Crystal record: Pb2SnSSe2 (Immm)

The starting structure is that of PbSe (Fm-3m), with 1/3 of the Pb replaced by Sn and 1/3 of the Se replaced by S in one ordered arrangement.

VASP relaxed the cell in PBEsol, with PBE PAW potentials (S, Se, Sn_d, Pb_d), a 450 eV cutoff, Gaussian smearing of 0.02 eV. A copy was also relaxed with the machine-learned potential PET-OMat-S and r2SCAN+rVV10 (VASP).

Computing times, on virtual CPUs of a shared server
Method | k-points | One run
PBEsol (VASP) | 6×6×6 | 1.8 min on 1 CPU
r2SCAN+rVV10 (VASP) | 6×6×6 | 3.5 min on 1 CPU
PET-OMat-S | n/a | under 1 s on 1 CPU
One run is the wall time to compute the 6-atom cell from scratch, at fixed geometry with those k-points, plus any analysis of its bands, orbitals and charges, which differs between methods.

A machine-learned potential finds that this structure, once disturbed, distorts and gains at least 7 meV per atom. Spin-orbit coupling is left out of the properties listed below, though the crystal holds Pb. The formation energy's elemental references include the S8 molecule.

Property | PBEsol | PET-OMat-S | r2SCAN+rVV10
Band gap (eV) | 0.00 | n/a | 0.16
Formation energy (eV/atom) | −0.502 | −0.509 | −0.617
Volume per atom (Å³) | 26.84 | 28.39 | 27.31
Bulk modulus (GPa) | 56 | 48 | n/a
Shear modulus (GPa) | 31 | 23 | n/a
Debye temperature from elasticity (K) | 227 | 198 | n/a
Highest TO phonon at Γ (cm⁻¹) | 186 | 174 | n/a

It has no band gap in PBEsol.

The polar vibrations of monochalcogenides of Ge, Sn or Pb are sensitive to the pseudopotential, the basis and, with a narrow gap or none, the k-mesh. Under one functional, two programs can differ on them by tens of cm⁻¹, and even on whether the cell is stable, so a difference between methods needn't come from the functional. At 0 K, PBEsol finds it unstable, with imaginary vibration at the zone centre (down to 88i cm⁻¹).

Orthorhombic, Immm (No. 71), with a = 4.223 Å, b = 6.002 Å, c = 12.706 Å
S 2d (0, 1/2, 0)
Se 4j (1/2, 0, 0.1639)
Sn 2a (0, 0, 0)
Pb 4i (0, 0, 0.3388)

Sn has 2 S at 3.00 and 4 Se at 2.97 Å; Pb has 2 S at 2.94 and 4 Se at 3.00 to 3.07 Å.